Relaxed structures: CaSnO3

In CaSnO3, every Ca atom was replaced by Mg, Zn, Sr or Pb. Each began in the structure of CaSnO3, and the atoms and the lattice relaxed within its symmetry.

CaSnO3 (P4/mbm), unstable to distortion according to a learned potential, relaxed in r2SCAN (VASP):
{"group": "P4/mbm", "cell": {"a": 5.568, "c": 4.073}, "sites": [["Ca", "2c", 0, 0.5, 0.5], ["O", "2b", 0, 0, 0.5], ["O", "4g", 0.1785, 0.6785, 0], ["Sn", "2a", 0, 0, 0]]}

MgSnO3 (P4/mbm), unstable to distortion according to a learned potential, relaxed in r2SCAN (VASP):
{"group": "P4/mbm", "cell": {"a": 5.491, "c": 3.915}, "sites": [["Mg", "2c", 0, 0.5, 0.5], ["O", "2b", 0, 0, 0.5], ["O", "4g", 0.1609, 0.6609, 0], ["Sn", "2a", 0, 0, 0]]}

MgSnO3 (P4/mbm), unstable to distortion according to a learned potential, relaxed in PBEsol (VASP):
{"group": "P4/mbm", "cell": {"a": 5.493, "c": 3.927}, "sites": [["Mg", "2c", 0, 0.5, 0.5], ["O", "2b", 0, 0, 0.5], ["O", "4g", 0.1599, 0.6599, 0], ["Sn", "2a", 0, 0, 0]]}

ZnSnO3 (P4/mbm), unstable to distortion according to a learned potential, relaxed in PBEsol (VASP):
{"group": "P4/mbm", "cell": {"a": 5.519, "c": 3.868}, "sites": [["O", "2b", 0, 0, 0.5], ["O", "4g", 0.1578, 0.6578, 0], ["Sn", "2a", 0, 0, 0], ["Zn", "2c", 0, 0.5, 0.5]]}

ZnSnO3 (P4/mbm), unstable to distortion according to a learned potential, relaxed in LDA (GPAW):
{"group": "P4/mbm", "cell": {"a": 5.448, "c": 3.809}, "sites": [["O", "2b", 0, 0, 0.5], ["O", "4g", 0.1575, 0.6575, 0], ["Sn", "2a", 0, 0, 0], ["Zn", "2c", 0, 0.5, 0.5]]}

SrSnO3 (P4/mbm), unstable to distortion according to a learned potential, relaxed in r2SCAN (VASP):
{"group": "P4/mbm", "cell": {"a": 5.689, "c": 4.123}, "sites": [["O", "2b", 0, 0, 0.5], ["O", "4g", 0.2007, 0.7007, 0], ["Sn", "2a", 0, 0, 0], ["Sr", "2c", 0, 0.5, 0.5]]}

SrSnO3 (P4/mbm), unstable to distortion according to a learned potential, relaxed in PBEsol (VASP):
{"group": "P4/mbm", "cell": {"a": 5.673, "c": 4.133}, "sites": [["O", "2b", 0, 0, 0.5], ["O", "4g", 0.1952, 0.6952, 0], ["Sn", "2a", 0, 0, 0], ["Sr", "2c", 0, 0.5, 0.5]]}

PbSnO3 (P4/mbm), unstable to distortion according to a learned potential, relaxed in r2SCAN (VASP):
{"group": "P4/mbm", "cell": {"a": 5.714, "c": 4.147}, "sites": [["O", "2b", 0, 0, 0.5], ["O", "4g", 0.2033, 0.7033, 0], ["Pb", "2c", 0, 0.5, 0.5], ["Sn", "2a", 0, 0, 0]]}

PbSnO3 (P4/mbm), unstable to distortion according to a learned potential, relaxed in PBEsol (VASP):
{"group": "P4/mbm", "cell": {"a": 5.693, "c": 4.161}, "sites": [["O", "2b", 0, 0, 0.5], ["O", "4g", 0.1983, 0.6983, 0], ["Pb", "2c", 0, 0.5, 0.5], ["Sn", "2a", 0, 0, 0]]}

SrSnO3 (P4/mbm), held on the lattice of CaSnO3, relaxed in r2SCAN (VASP):
{"group": "P4/mbm", "cell": {"a": 5.568, "c": 4.073}, "sites": [["O", "2b", 0, 0, 0.5], ["O", "4g", 0.1963, 0.6963, 0], ["Sn", "2a", 0, 0, 0], ["Sr", "2c", 0, 0.5, 0.5]]}

SrSnO3 (P4/mbm), held on the lattice of CaSnO3, relaxed in PBEsol (VASP):
{"group": "P4/mbm", "cell": {"a": 5.559, "c": 4.076}, "sites": [["O", "2b", 0, 0, 0.5], ["O", "4g", 0.1921, 0.6921, 0], ["Sn", "2a", 0, 0, 0], ["Sr", "2c", 0, 0.5, 0.5]]}
